Relaxed structures: Pb3CdSeTe3

Films of Pb3CdSeTe3 with (010) faces were cut to different thicknesses. Each has the bulk's composition, and bare surfaces. Indices refer to the conventional cell of the ordered crystal (Cm). The in-plane lattice was held at the bulk's, and all atoms relaxed.

The (010) surface of Pb3CdSeTe3 (Cm), 4.4 Å film, relaxed in HSE06:
16
Lattice="7.9266 0.0954 0 -2.2696 14.606 0 0 0 15.2049" pbc="T T F"
Te 3.96 11.189 6.031
Te 6.729 6.933 6.239
Pb 1.631 9.168 6.157
Pb -0.889 13.101 6.523
Pb 4.108 5.323 6.722
Te 3.942 0.182 6.856
Cd 5.913 9.474 6.983
Se 1.197 3.484 7.326
Se 0.062 10.787 7.879
Cd 7.048 2.171 8.222
Te 2.807 7.485 8.349
Pb 2.973 12.626 8.483
Pb 0.246 5.798 8.682
Pb 2.766 1.865 9.047
Te 5.595 14.236 8.966
Te 5.095 3.886 9.173

The (010) surface of Pb3CdSeTe3 (Cm), 4.4 Å film, relaxed in PBEsol:
16
Lattice="7.6875 -0.0021 0 -2.3782 14.3918 0 0 0 15.2049" pbc="T T F"
Te 3.804 11.087 5.993
Te 6.565 6.771 6.1
Pb 1.383 9.023 6.198
Pb -1.055 12.828 6.642
Pb 3.887 5.129 6.731
Te 4.03 0.262 6.903
Cd 5.391 9.09 7.108
Se 1.077 3.367 7.172
Se -0.112 10.563 8.033
Cd 6.58 1.894 8.097
Te 2.841 7.458 8.302
Pb 2.698 12.324 8.474
Pb 0.134 5.632 8.563
Pb 2.572 1.827 9.006
Te 5.376 13.967 9.104
Te 4.994 3.891 9.212

The (010) surface of Pb3CdSeTe3 (Cm), 4.4 Å film, relaxed in r2SCAN:
16
Lattice="7.9299 0.0813 0 -2.2969 14.6316 0 0 0 15.2049" pbc="T T F"
Te 3.948 11.204 6.027
Te 6.725 6.931 6.23
Pb 1.606 9.184 6.15
Pb -0.908 13.119 6.524
Pb 4.095 5.316 6.716
Te 3.961 0.188 6.865
Cd 5.886 9.467 6.985
Se 1.183 3.483 7.317
Se 0.035 10.799 7.888
Cd 7.035 2.151 8.22
Te 2.812 7.504 8.34
Pb 2.946 12.632 8.489
Pb 0.241 5.803 8.681
Te 5.577 14.246 8.974
Pb 2.755 1.868 9.055
Te 5.097 3.888 9.177

The (010) surface of Pb3CdSeTe3 (Cm), 6.6 Å film, relaxed in HSE06:
24
Lattice="7.9266 0.0954 0 -2.2696 14.606 0 0 0 17.4097" pbc="T T F"
Te 4.214 0.079 6.308
Pb 4.368 6.047 6.441
Se 0.437 3.027 6.534
Te -1.101 7.386 6.574
Pb 1.967 9.484 6.648
Te 4.517 10.831 6.586
Pb -0.454 12.864 6.558
Cd 6.216 1.869 6.937
Pb 2.081 2.025 8.705
Te 4.827 4.005 8.705
Pb -0.179 5.145 8.705
Te 2.564 7.292 8.705
Cd 5.84 9.246 8.705
Se 0.535 11.088 8.705
Pb 3.147 12.788 8.705
Te -2.015 14.207 8.705
Cd 6.216 1.869 10.473
Te -1.101 7.386 10.836
Pb 1.967 9.484 10.762
Te 4.517 10.831 10.823
Se 0.437 3.027 10.876
Pb -0.454 12.864 10.851
Pb 4.368 6.047 10.968
Te 4.214 0.079 11.101

The (010) surface of Pb3CdSeTe3 (Cm), 6.6 Å film, relaxed in PBEsol:
24
Lattice="7.6875 -0.0021 0 -2.3782 14.3918 0 0 0 17.4097" pbc="T T F"
Te 4.013 0.09 6.437
Pb 4.142 5.885 6.429
Se 0.542 3.057 6.548
Te -1.065 7.32 6.573
Pb 1.64 9.266 6.632
Te 4.266 10.606 6.598
Pb -0.844 12.515 6.554
Cd 6.132 1.744 6.989
Pb 2.238 1.907 8.705
Te 4.703 3.931 8.705
Pb -0.069 5.038 8.705
Te 2.466 7.181 8.705
Cd 5.549 8.994 8.705
Se 0.258 10.829 8.705
Pb 2.777 12.568 8.705
Te -2.201 14.07 8.705
Cd 6.132 1.744 10.421
Te -1.065 7.32 10.837
Pb 1.64 9.266 10.777
Te 4.266 10.606 10.811
Se 0.542 3.057 10.861
Pb -0.844 12.515 10.856
Te 4.013 0.09 10.972
Pb 4.142 5.885 10.981

The (010) surface of Pb3CdSeTe3 (Cm), 6.6 Å film, relaxed in r2SCAN:
24
Lattice="7.9299 0.0813 0 -2.2969 14.6316 0 0 0 17.4097" pbc="T T F"
Te 4.243 0.074 6.313
Pb 4.318 6.028 6.434
Se 0.453 3.057 6.532
Te -1.145 7.389 6.563
Pb 1.933 9.494 6.63
Te 4.499 10.829 6.581
Pb -0.467 12.89 6.553
Cd 6.247 1.862 6.98
Pb 2.096 2.041 8.705
Te 4.822 3.989 8.705
Pb -0.178 5.173 8.705
Te 2.537 7.303 8.705
Cd 5.834 9.246 8.705
Se 0.494 11.089 8.705
Pb 3.134 12.788 8.705
Te -2.048 14.24 8.705
Cd 6.247 1.862 10.43
Te -1.145 7.389 10.846
Pb 1.933 9.494 10.78
Te 4.499 10.829 10.829
Se 0.453 3.057 10.878
Pb -0.467 12.89 10.857
Pb 4.318 6.028 10.976
Te 4.243 0.074 11.097

The (010) surface of Pb3CdSeTe3 (Cm), 8.8 Å film, relaxed in HSE06:
32
Lattice="7.9266 0.0954 0 -2.2696 14.606 0 0 0 19.6146" pbc="T T F"
Te 4.232 11.241 6.021
Te -0.882 7.13 6.079
Te 4.095 0.314 6.212
Se 0.672 3.064 6.298
Pb 4.37 5.795 6.485
Pb 1.718 9.294 6.524
Pb -0.971 12.82 6.514
Cd 6.47 1.758 7.135
Cd 5.75 9.334 7.46
Pb 2.404 1.868 8.211
Pb 0.035 5.109 8.201
Se 0.133 10.868 8.27
Pb 2.934 12.875 8.272
Te 3.391 7.799 8.546
Te 5.195 3.884 8.635
Te -2.217 14.364 8.747
Te -1.083 7.061 10.868
Te 4.06 11.187 10.98
Te 4.526 0.496 11.069
Se 1.268 3.565 11.345
Pb 4.068 5.572 11.343
Pb 1.27 9.171 11.404
Pb -1.1 12.412 11.414
Cd 6.885 2.031 12.154
Cd 5.335 9.061 12.48
Pb 2.853 1.991 13.09
Pb 0.164 5.517 13.101
Pb 3.236 13.098 13.13
Se -0.462 10.367 13.317
Te 2.96 7.617 13.403
Te -2.017 14.433 13.536
Te 5.367 3.938 13.594

The (010) surface of Pb3CdSeTe3 (Cm), 8.8 Å film, relaxed in PBEsol:
32
Lattice="7.6875 -0.0021 0 -2.3782 14.3918 0 0 0 19.6146" pbc="T T F"
Te 4.079 0.373 6.215
Te 3.994 10.891 6.197
Te -1.123 7.043 6.251
Se 0.897 3.222 6.395
Pb 4.043 5.314 6.678
Pb 1.375 9.084 6.664
Pb -1.125 12.638 6.725
Cd 6.426 1.798 7.141
Cd 5.357 9.045 7.829
Pb 0.164 5.203 8.337
Pb 2.639 12.676 8.296
Pb 2.474 1.856 8.35
Se -0.033 10.703 8.524
Te 2.874 7.338 8.611
Te 5.129 3.654 8.915
Te 5.304 14.28 8.886
Te 6.493 7.084 10.728
Te 3.94 10.85 10.7
Te 4.064 0.143 11.004
Se 1.156 3.507 11.091
Pb 3.828 5.48 11.318
Pb 1.285 9.052 11.264
Pb -1.025 12.398 11.278
Cd 6.546 1.849 11.786
Cd 5.237 8.993 12.473
Pb 0.064 5.442 12.89
Pb 2.854 12.509 12.937
Pb 2.564 1.888 12.951
Se -0.292 10.417 13.219
Te 5.184 3.696 13.418
Te 2.89 7.569 13.399
Te -2.312 14.239 13.363

The (010) surface of Pb3CdSeTe3 (Cm), 8.8 Å film, relaxed in r2SCAN:
32
Lattice="7.9299 0.0813 0 -2.2969 14.6316 0 0 0 19.6146" pbc="T T F"
Te 4.21 11.186 6.12
Te 4.243 0.413 6.171
Te -0.987 7.149 6.155
Se 0.829 3.194 6.328
Pb 4.318 5.64 6.519
Pb 1.541 9.287 6.564
Pb -1.068 12.757 6.586
Cd 6.594 1.855 7.091
Cd 5.634 9.265 7.638
Pb 2.533 1.905 8.223
Pb 0.141 5.203 8.266
Pb 2.954 12.994 8.278
Se 0.005 10.82 8.39
Te 3.146 7.627 8.512
Te 5.278 3.863 8.729
Te -2.235 14.464 8.764
Te -1.087 7.148 10.85
Te 4.129 11.179 10.885
Te 4.295 0.311 11.103
Se 1.153 3.504 11.224
Pb 4.103 5.678 11.336
Pb -1.007 12.518 11.349
Pb 1.385 9.221 11.391
Cd 6.783 1.95 11.977
Cd 5.445 9.171 12.524
Pb 0.08 5.441 13.028
Pb 2.689 1.971 13.05
Pb 3.17 12.956 13.095
Se -0.32 10.509 13.287
Te 3.094 7.729 13.443
Te 5.358 3.87 13.494
Te -2.136 14.465 13.46

The (010) surface of Pb3CdSeTe3 (Cm), 11.0 Å film, relaxed in HSE06:
40
Lattice="7.9266 0.0954 0 -2.2696 14.606 0 0 0 21.8195" pbc="T T F"
Te 4.371 0.361 6.256
Se 0.752 3.231 6.465
Pb 4.351 5.929 6.46
Pb 1.588 9.36 6.514
Te 4.462 10.808 6.528
Pb -1.056 12.53 6.517
Te -1.08 7.367 6.551
Cd 6.58 1.889 6.887
Pb 2.535 1.88 8.41
Se 0.478 11.065 8.434
Pb 2.993 12.948 8.447
Pb 0.079 5.136 8.509
Te 5.088 3.96 8.619
Te 2.638 7.43 8.552
Cd 5.596 9.165 8.621
Te -2.077 14.35 8.667
Te 4.317 0.341 10.91
Cd 6.579 1.901 10.91
Se 0.804 3.172 10.91
Pb 4.336 5.87 10.91
Te -1.167 7.592 10.91
Pb 1.637 9.368 10.91
Te 4.399 10.882 10.91
Pb -1.044 12.54 10.91
Te 5.088 3.96 13.2
Cd 5.596 9.165 13.198
Te -2.077 14.35 13.152
Pb 0.079 5.136 13.311
Te 2.638 7.43 13.267
Pb 2.535 1.88 13.41
Se 0.478 11.065 13.385
Pb 2.993 12.948 13.372
Cd 6.58 1.889 14.933
Te -1.08 7.367 15.268
Pb 1.588 9.36 15.306
Te 4.462 10.808 15.291
Pb -1.056 12.53 15.303
Se 0.752 3.231 15.355
Pb 4.351 5.929 15.36
Te 4.371 0.361 15.564

The (010) surface of Pb3CdSeTe3 (Cm), 11.0 Å film, relaxed in PBEsol:
40
Lattice="7.6875 -0.0021 0 -2.3782 14.3918 0 0 0 21.8195" pbc="T T F"
Te 4.18 0.226 6.331
Se 0.774 3.244 6.512
Pb 4.039 5.594 6.509
Te 6.486 7.222 6.543
Pb 1.39 9.216 6.474
Te 4.218 10.597 6.532
Pb -1.076 12.488 6.612
Cd 6.384 1.782 6.973
Pb 2.441 1.835 8.485
Te 2.525 7.33 8.521
Se 0.206 10.775 8.512
Pb 2.725 12.59 8.516
Pb 0.065 5.17 8.552
Cd 5.363 8.958 8.627
Te 4.936 3.75 8.735
Te -2.285 14.193 8.773
Te 4.136 0.211 10.91
Cd 6.4 1.879 10.91
Se 0.914 3.245 10.91
Pb 3.925 5.637 10.91
Te 6.418 7.378 10.91
Pb 1.444 9.207 10.91
Te 4.207 10.632 10.91
Pb -0.962 12.463 10.91
Te -2.285 14.193 13.046
Te 4.936 3.75 13.084
Cd 5.363 8.958 13.192
Pb 2.441 1.835 13.335
Pb 0.065 5.17 13.267
Te 2.525 7.33 13.298
Se 0.206 10.775 13.308
Pb 2.725 12.59 13.303
Cd 6.384 1.782 14.846
Pb -1.076 12.488 15.207
Se 0.774 3.244 15.308
Pb 4.039 5.594 15.31
Te 6.486 7.222 15.277
Pb 1.39 9.216 15.346
Te 4.218 10.597 15.287
Te 4.18 0.226 15.489

The (010) surface of Pb3CdSeTe3 (Cm), 11.0 Å film, relaxed in r2SCAN:
40
Lattice="7.9299 0.0813 0 -2.2969 14.6316 0 0 0 21.8195" pbc="T T F"
Te 4.382 0.36 6.248
Se 0.764 3.251 6.461
Pb 4.318 5.886 6.459
Te -1.122 7.366 6.539
Pb 1.566 9.368 6.491
Te 4.438 10.821 6.511
Pb -1.079 12.562 6.513
Cd 6.593 1.89 6.901
Pb 2.531 1.886 8.411
Se 0.424 11.048 8.431
Pb 2.957 12.956 8.443
Pb 0.087 5.168 8.51
Te 2.629 7.438 8.54
Te 5.094 3.932 8.641
Cd 5.624 9.196 8.615
Te -2.126 14.382 8.671
Te 4.314 0.32 10.91
Cd 6.572 1.919 10.91
Se 0.819 3.188 10.91
Pb 4.308 5.862 10.91
Te -1.177 7.584 10.91
Pb 1.622 9.379 10.91
Te 4.408 10.879 10.91
Pb -1.04 12.588 10.91
Te -2.126 14.382 13.148
Te 5.094 3.932 13.179
Cd 5.624 9.196 13.205
Pb 0.087 5.168 13.309
Te 2.629 7.438 13.28
Pb 2.531 1.886 13.408
Se 0.424 11.048 13.388
Pb 2.957 12.956 13.377
Cd 6.593 1.89 14.919
Te -1.122 7.366 15.28
Pb 1.566 9.368 15.329
Te 4.438 10.821 15.308
Pb -1.079 12.562 15.307
Se 0.764 3.251 15.359
Pb 4.318 5.886 15.361
Te 4.382 0.36 15.572
